Relaxed structures: AlP

Hydrostatic pressure was applied to AlP. The atoms and the lattice relaxed at each pressure.

AlP (F-43m), at 1.5 GPa, relaxed in PBE (VASP):
{"group": "F-43m", "cell": {"a": 5.474}, "sites": [["Al", "4a", 0, 0, 0], ["P", "4d", 0.25, 0.25, 0.75]]}

AlP (F-43m), at 3 GPa, relaxed in PBE (VASP):
{"group": "F-43m", "cell": {"a": 5.444}, "sites": [["Al", "4a", 0, 0, 0], ["P", "4d", 0.25, 0.25, 0.75]]}

AlP (F-43m), at 4.5 GPa, relaxed in PBEsol (Quantum ESPRESSO):
{"group": "F-43m", "cell": {"a": 5.384}, "sites": [["Al", "4a", 0, 0, 0], ["P", "4d", 0.25, 0.25, 0.75]]}

AlP (F-43m), at 4.5 GPa, relaxed in PBE (VASP):
{"group": "F-43m", "cell": {"a": 5.416}, "sites": [["Al", "4a", 0, 0, 0], ["P", "4d", 0.25, 0.25, 0.75]]}
